Crystal record: BaSbTe2F (C2/m)

This crystal was modelled from BaSbSe2F (P-1) by replacing Se by Te.

rVV10: plane-wave DFT (our DFT code), gave the structure
G0W0@r2SCAN: many-body GW (VASP), at the rVV10 geometry
PET-MAD-S 1.6+D3(BJ): machine-learned potential, relaxed for itself
r2SCAN+D3(BJ): meta-GGA DFT (our DFT code), relaxed for itself

Computing times, on virtual CPUs of a shared AMD EPYC server
Method | k-points | One run
rVV10 (our DFT code) | 3×3×2 | 57 s on 2 CPUs
r2SCAN+D3(BJ) (our DFT code) | 3×3×2 | 36 s on 2 CPUs
HSE12s (our DFT code) | 3×3×2 | 1.9 min on 4 CPUs
HSE06+D3(BJ) (our DFT code) | 3×3×2 | 98 s on 4 CPUs
G0W0@r2SCAN (VASP) | 2×2×1 | not given
PET-MAD-S 1.6+D3(BJ) | n/a | under 1 s on 1 CPU
One run is the wall time to compute the 20-atom cell from scratch, at fixed geometry with those k-points, plus any analysis of its bands, orbitals and charges, which differs between methods. Semilocal runs correct the energies, forces and stresses of HSE12s (our DFT code) and HSE06+D3(BJ) (our DFT code) for a coarse k-mesh, and a single run's time leaves them out.

The G0W0@r2SCAN gap is rough, as its basis and k-mesh aren't fully converged. Spin-orbit coupling is left out of the properties listed below, though the crystal holds Sb and Te. The geometry comes from the rVV10 functional, which tends to make lattice constants too large, by up to about 3%.

The crystal is monoclinic, C2/m (No. 12), with a = 6.385 Å, b = 6.285 Å, c = 15.838 Å, β = 91.1°. Its sites are F 4g (0, 0.249, 0); Te 4i (0.255, 0, 0.6040), 4i (0.258, 0, 0.1939); Sb 4i (0.283, 0, 0.3707); Ba 4i (0.753, 0, 0.0934). Ba has 4 F at 2.68 Å; Sb has 6 Te at 2.80 to 3.70 Å.

At 0 K, rVV10 finds it unstable against strain.

Property | rVV10 | G0W0@r2SCAN | PET-MAD-S 1.6+D3(BJ) | r2SCAN+D3(BJ)
Band gap (eV) | 0.34 | 0.60 | n/a | 0.53
Formation energy (eV/atom) | −1.629 | n/a | −1.760 | −1.752
Volume per atom (Å³) | 31.77 | n/a | 30.66 | 30.77
Harmonic-mean electron mass (m_e) | 0.793 | n/a | n/a | n/a
Harmonic-mean hole mass (m_e) | 1.21 | n/a | n/a | 0.29

In rVV10 the valence edge is mainly Te p; the conduction edge is mainly Sb p and Te p.